Crystal record: K2AgVTe4 (Fddd)

This crystal was built from K2AgVSe4 (Fddd) by replacing Se by Te.

How was it computed?
GPAW relaxed the cell in PBEsol, with GPAW's PBE PAW data sets, plane waves to 500 eV, Gaussian smearing of 0.02 eV. That geometry also served for TPSS (VASP). A copy was also relaxed with the machine-learned potential PET-OMat-S+D3(BJ) and AM05 (VASP).

Computing times, on virtual CPUs of a shared server
Method | k-points | One run
PBEsol (GPAW) | 5×5×5 | 9.2 min on 8 CPUs
AM05 (VASP) | 5×5×5 | not given
TPSS (VASP) | 5×5×5 | not given
PET-OMat-S+D3(BJ) | n/a | under 1 s on 1 CPU
One run is the wall time to compute the 16-atom cell from scratch, at fixed geometry with those k-points, plus any analysis of its bands, orbitals and charges, which differs between methods.

Spin-orbit coupling is left out of the properties listed below, though the crystal holds Te. In PBEsol, the conduction edge lies off the points of symmetry and was only roughly located, which at times puts the electron mass 10% or more off. In PBEsol, the valence edge lies off the points of symmetry and was only roughly located, which at times puts the hole mass 10% or more off.

Where are the atoms?
Orthorhombic, Fddd (No. 70, origin choice 1), with a = 6.175 Å, b = 13.761 Å, c = 24.515 Å
K 16g (0, 0, 0.3160)
V 8b (0, 0, 1/2)
Te 32h (0.278, 0.1080, 0.0613)
Ag 8a (0, 0, 0)

What does the calculation predict?
Property | PBEsol | PET-OMat-S+D3(BJ) | TPSS | AM05
Band gap (eV) | 0.55 | n/a | 0.67 | 0.59
Formation energy (eV/atom) | −0.531 | −0.520 | n/a | −0.532
Volume per atom (Å³) | 32.55 | 32.43 | n/a | 34.38
Harmonic-mean electron mass (m_e) | 1.192 | n/a | n/a | 1.409
Harmonic-mean hole mass (m_e) | 0.75 | n/a | n/a | 0.81
Highest TO phonon at Γ (cm⁻¹) | n/a | 298 | n/a | n/a

In PBEsol the gap is indirect; the valence edge is mainly Te p; the conduction edge is mainly V d.

What is known of its stability?
At 0 K, local-orbital PBE in the program SIESTA finds a vibration that is very soft or unstable.